Relaxed structures: SrZn2GaGe

In SrZn2GaGe, a fraction x of the Ge atoms was replaced by Pb. Every composition used one cell of 15 atoms with 3 of these sites, and the atoms and the lattice relaxed.

SrZn2GaGe (Fmm2), relaxed in r2SCAN (VASP):
{"group": "Fmm2", "cell": {"a": 6.069, "b": 6.08, "c": 10.866}, "sites": [["Ga", "4a", 0, 0, 0.3803], ["Ge", "4a", 0, 0, 0.6146], ["Sr", "4a", 0, 0, 0.0004], ["Zn", "8b", 0.25, 0.25, 0.2507]]}

SrZn2GaGe (Fmm2), relaxed in PBEsol (VASP):
{"group": "Fmm2", "cell": {"a": 6.016, "b": 6.026, "c": 10.799}, "sites": [["Ga", "4a", 0, 0, 0.3806], ["Ge", "4a", 0, 0, 0.6144], ["Sr", "4a", 0, 0, 0.0005], ["Zn", "8b", 0.25, 0.25, 0.2505]]}

Sr3Zn6Ga3PbGe2 (Fmm2), relaxed in PBEsol (VASP):
{"group": "Fmm2", "cell": {"a": 6.127, "b": 18.445, "c": 10.924}, "sites": [["Ga", "4a", 0, 0, 0.2958], ["Ga", "8c", 0, 0.1678, 0.7878], ["Ge", "8c", 0, 0.1703, 0.5563], ["Pb", "4a", 0, 0, 0.042], ["Sr", "4a", 0, 0, 0.6767], ["Sr", "8c", 0, 0.1679, 0.1655], ["Zn", "8b", 0.25, 0.25, 0.417], ["Zn", "16e", 0.2292, 0.0932, 0.4106]]}

Sr3Zn6Ga3Pb2Ge (Fmm2), relaxed in PBEsol (VASP):
{"group": "Fmm2", "cell": {"a": 6.212, "b": 18.72, "c": 11.135}, "sites": [["Ga", "4a", 0, 0, 0.6248], ["Ga", "8c", 0, 0.1645, 0.1282], ["Ge", "4a", 0, 0, 0.3954], ["Pb", "8c", 0, 0.1642, 0.8802], ["Sr", "4a", 0, 0, 0.9997], ["Sr", "8c", 0, 0.1651, 0.51], ["Zn", "8b", 0.25, 0.25, 0.2345], ["Zn", "16e", 0.2277, 0.0747, 0.2462]]}

SrZn2GaPb (Fmm2), relaxed in r2SCAN (VASP):
{"group": "Fmm2", "cell": {"a": 6.309, "b": 6.315, "c": 11.593}, "sites": [["Ga", "4a", 0, 0, 0.3713], ["Pb", "4a", 0, 0, 0.6136], ["Sr", "4a", 0, 0, 0.988], ["Zn", "8b", 0.25, 0.25, 0.2619]]}

SrZn2GaPb (Fmm2), relaxed in PBEsol (VASP):
{"group": "Fmm2", "cell": {"a": 6.256, "b": 6.26, "c": 11.517}, "sites": [["Ga", "4a", 0, 0, 0.372], ["Pb", "4a", 0, 0, 0.6136], ["Sr", "4a", 0, 0, 0.9865], ["Zn", "8b", 0.25, 0.25, 0.2623]]}
